Relaxed structures: Mg

In pure Mg, one Mg atom in 36 was replaced by Ag, Sn or Pb. All runs used one cell of 36 atoms, in which the atoms and the lattice relaxed.

Ag substituting for Mg in Mg (P63/mmc), 1 in 36, relaxed in r2SCAN (VASP) (doubtful: the k-mesh, or the interpolation on it, may be too coarse):
{"group": "P-6m2", "cell": {"a": 9.512, "c": 10.137}, "sites": [["Ag", "1a", 0, 0, 0], ["Mg", "1b", 0, 0, 0.5], ["Mg", "1c", "1/3", "2/3", 0], ["Mg", "1d", "1/3", "2/3", 0.5], ["Mg", "1e", "2/3", "1/3", 0], ["Mg", "1f", "2/3", "1/3", 0.5], ["Mg", "6l", 0.3295, 0.002, 0], ["Mg", "6m", 0.001, 0.3332, 0.5], ["Mg", "6n", 0.1091, 0.2182, 0.2449], ["Mg", "6n", 0.1109, 0.5555, 0.2489], ["Mg", "6n", 0.4458, 0.2229, 0.2514]]}

Sn substituting for Mg in Mg (P63/mmc), 1 in 36, relaxed in r2SCAN (VASP) (doubtful: the k-mesh, or the interpolation on it, may be too coarse):
{"group": "P-6m2", "cell": {"a": 9.538, "c": 10.247}, "sites": [["Mg", "1b", 0, 0, 0.5], ["Mg", "1c", "1/3", "2/3", 0], ["Mg", "1d", "1/3", "2/3", 0.5], ["Mg", "1e", "2/3", "1/3", 0], ["Mg", "1f", "2/3", "1/3", 0.5], ["Mg", "6l", 0.3347, 0.0014, 0], ["Mg", "6m", 0.0001, 0.3339, 0.5], ["Mg", "6n", 0.1108, 0.5554, 0.2491], ["Mg", "6n", 0.1116, 0.2232, 0.2511], ["Mg", "6n", 0.4455, 0.2227, 0.2507], ["Sn", "1a", 0, 0, 0]]}

Sn substituting for Mg in Mg (P63/mmc), 1 in 36, relaxed in PBEsol (VASP) (doubtful: the k-mesh, or the interpolation on it, may be too coarse):
{"group": "P-6m2", "cell": {"a": 9.548, "c": 10.241}, "sites": [["Mg", "1b", 0, 0, 0.5], ["Mg", "1c", "1/3", "2/3", 0], ["Mg", "1d", "1/3", "2/3", 0.5], ["Mg", "1e", "2/3", "1/3", 0], ["Mg", "1f", "2/3", "1/3", 0.5], ["Mg", "6l", 0.3347, 0.0014, 0], ["Mg", "6m", 0, 0.3338, 0.5], ["Mg", "6n", 0.111, 0.5555, 0.249], ["Mg", "6n", 0.1115, 0.2231, 0.2509], ["Mg", "6n", 0.4454, 0.2227, 0.2505], ["Sn", "1a", 0, 0, 0]]}

Pb substituting for Mg in Mg (P63/mmc), 1 in 36, relaxed in r2SCAN (VASP) (doubtful: the k-mesh, or the interpolation on it, may be too coarse):
{"group": "P-6m2", "cell": {"a": 9.559, "c": 10.262}, "sites": [["Mg", "1b", 0, 0, 0.5], ["Mg", "1c", "1/3", "2/3", 0], ["Mg", "1d", "1/3", "2/3", 0.5], ["Mg", "1e", "2/3", "1/3", 0], ["Mg", "1f", "2/3", "1/3", 0.5], ["Mg", "6l", 0.3366, 0.001, 0], ["Mg", "6m", 0.3344, 0.0002, 0.5], ["Mg", "6n", 0.111, 0.5555, 0.2497], ["Mg", "6n", 0.1125, 0.225, 0.2531], ["Mg", "6n", 0.4456, 0.2228, 0.2507], ["Pb", "1a", 0, 0, 0]]}

Pb substituting for Mg in Mg (P63/mmc), 1 in 36, relaxed in PBEsol (VASP) (doubtful: the k-mesh, or the interpolation on it, may be too coarse):
{"group": "P-6m2", "cell": {"a": 9.57, "c": 10.255}, "sites": [["Mg", "1b", 0, 0, 0.5], ["Mg", "1c", "1/3", "2/3", 0], ["Mg", "1d", "1/3", "2/3", 0.5], ["Mg", "1e", "2/3", "1/3", 0], ["Mg", "1f", "2/3", "1/3", 0.5], ["Mg", "6l", 0.3366, 0.001, 0], ["Mg", "6m", 0.3344, 0.0004, 0.5], ["Mg", "6n", 0.1112, 0.5556, 0.2497], ["Mg", "6n", 0.1124, 0.2249, 0.2529], ["Mg", "6n", 0.4455, 0.2228, 0.2505], ["Pb", "1a", 0, 0, 0]]}
